Relaxed structures: HgZn4S5

In HgZn4S5, one S atom in 15 (site 3 of 5) was replaced by As or Bi. All runs used one cell of 30 atoms, in which the atoms and the lattice relaxed.

HgZn4S5 (Cm), relaxed in PBEsol (VASP):
{"group": "Cm", "cell": {"a": 6.666, "b": 3.848, "c": 16.037, "beta": 97.99}, "sites": [["Hg", "2a", 0.2982, 0.5, 0.3937], ["S", "2a", 0.0522, 0.5, 0.6578], ["S", "2a", 0.1557, 0, 0.4661], ["S", "2a", 0.2453, 0.5, 0.2364], ["S", "2a", 0.3478, 0, 0.0438], ["S", "2a", 0.4507, 0.5, 0.8508], ["Zn", "2a", 0.1017, 0.5, 0.8037], ["Zn", "2a", 0.2032, 0, 0.6111], ["Zn", "2a", 0.3964, 0, 0.1899], ["Zn", "2a", 0.4987, 0.5, 0.9967]]}

As substituting for S (site 3 of 5) in HgZn4S5 (Cm), 1 in 15, relaxed in PBEsol (VASP):
30
Lattice="0.0002 -6.6547 -0.0009 -5.7634 3.3275 0.0017 1.9247 -1.1112 -16.0396" pbc="T T T"
S -3.839 -2.223 -15.351
S 0.006 -2.218 -15.352
S -1.921 1.109 -15.343
Zn -3.84 -2.235 -13.027
Zn 0.016 -2.212 -13.028
Zn -1.931 1.115 -13.021
S -1.901 -3.318 -12.284
S -3.84 -0.022 -12.283
S -0.013 0.007 -12.283
Hg -1.985 -3.366 -9.773
Hg 0.07 -0.04 -9.772
Hg -3.841 0.075 -9.772
S 0.002 -4.438 -8.596
S -1.918 -1.11 -8.595
As -3.838 2.216 -8.462
Zn 0 -4.437 -6.267
Zn -1.921 -1.109 -6.266
Zn -3.843 2.219 -6.064
S -3.842 -2.187 -5.445
S -0.027 -2.234 -5.446
S -1.894 1.094 -5.445
Zn -3.84 -2.199 -3.124
Zn -0.015 -2.23 -3.125
Zn -1.905 1.1 -3.125
S -1.93 -3.334 -2.374
S -3.841 0.011 -2.374
S 0.012 -0.007 -2.381
Zn -1.924 -3.328 -0.055
Zn -3.843 0.003 -0.054
Zn 0.002 -0.001 -0.064

Bi substituting for S (site 3 of 5) in HgZn4S5 (Cm), 1 in 15, relaxed in PBEsol (VASP):
30
Lattice="0.0034 -6.5821 0.1903 -5.7186 3.294 -0.3276 1.2457 -0.6298 -16.5618" pbc="T T T"
S -0.876 -1.541 -15.972
S -2.779 -4.846 -15.948
S 1.022 -4.846 -15.833
Zn -2.775 -4.813 -13.608
Zn -0.998 -1.331 -13.646
Zn 0.816 -4.846 -13.524
S -2.911 -2.525 -13.036
S 0.878 -2.569 -12.914
S -1.01 -5.818 -12.56
Hg -4.786 0.292 -10.826
Hg -3.042 -2.755 -10.55
Bi -2.723 1.311 -9.071
S -1.739 -1.218 -8.675
Hg 0.595 -6.791 -8.564
S -0.186 -4.235 -8.55
Zn -3.742 2.13 -6.545
Zn -1.855 -1.162 -6.361
Zn 0.049 -4.359 -6.195
S -3.808 -2.214 -5.674
S -1.854 1.076 -5.618
S 0.035 -2.179 -5.441
Zn -3.875 -2.139 -3.333
Zn -1.952 -5.428 -3.106
Zn -0.054 -2.135 -3.123
S -3.898 0.074 -2.612
S -2.004 -3.2 -2.44
S -0.077 -6.501 -2.252
Zn -3.993 0.152 -0.283
Zn -2.103 -3.132 -0.111
Zn -0.176 -6.438 0.068
